ZrGaInAl (Pmmm)

ZrGaInAl was modelled from ZrZnInAl (Pmmm) by replacing Zn by Ga.

The geometry is from r2SCAN (500 eV cutoff) under symmetry constraints. Values from the hybrid HSE06 follow a separate relaxation.

Computing times, on virtual CPUs of a shared AMD EPYC server
Method | k-points | One run
r2SCAN | 9×9×9 | 40 s on 1 CPU
r2SCAN+SOC | 9×9×9 | 84 s on 1 CPU
HSE12s | 7×7×7 | 57 s on 2 CPUs
HSE06 | 7×7×7 | 49 s on 2 CPUs
One run is the wall time to compute the 4-atom cell from scratch, at fixed geometry with those k-points, plus any analysis of its bands, orbitals and charges, which differs between methods.

The plasma energy is the unscreened one, from the bands' slopes on the Fermi surface, which was sampled on a fine grid of its own, and not on the k-mesh. It is not the plasmon's energy, which is shifted by transitions between bands. Among metals that have been measured, Drude fits to optical data mostly come within 10% of such values for simple and noble metals. They are up to about 40% lower for transition metals and their compounds, and lower still for strongly correlated ones. The mean over directions is a root mean square. The resistivity is only the part that phonons cause in a perfect, ordered crystal, by the Boltzmann equation with harmonic phonons and no thermal expansion. In tests, half of 74 compounds measured 1.1 to 2 times r2SCAN's value, or 1.2 to 2.1 times PBEsol's, in part from their defects. A quarter measured more, carbides often several times as much, and a few about a third less than was computed. The mean over directions is the inverse of the mean conductivity, and is near a polycrystal's value. HSE06 tends to make a metal's bands too wide and its moments too large, so a GGA is often nearer to measurement.

Orthorhombic, Pmmm (No. 47), with a = 4.063 Å, b = 4.138 Å, c = 4.505 Å
Al 1d (1/2, 0, 1/2)
Ga 1f (1/2, 1/2, 0)
Zr 1a (0, 0, 0)
In 1g (0, 1/2, 1/2)

At 0 K, r2SCAN finds no imaginary vibration in a supercell of 108 atoms, though the machine-learned potential PET-MAD-S 1.6 finds it unstable, with imaginary vibration in a supercell of 32 atoms (down to 33i cm⁻¹).

Property | r2SCAN | HSE06
Formation energy (eV/atom) | −0.372 | −0.380
Volume per atom (Å³) | 18.94 | 18.88
Resistivity from phonons at 300 K (mean over directions), in μΩ cm | 21.8 | n/a
Drude plasma energy (mean over directions), in eV | 5.84 | n/a

It has no band gap in r2SCAN. It has none in HSE12s or HSE06 either.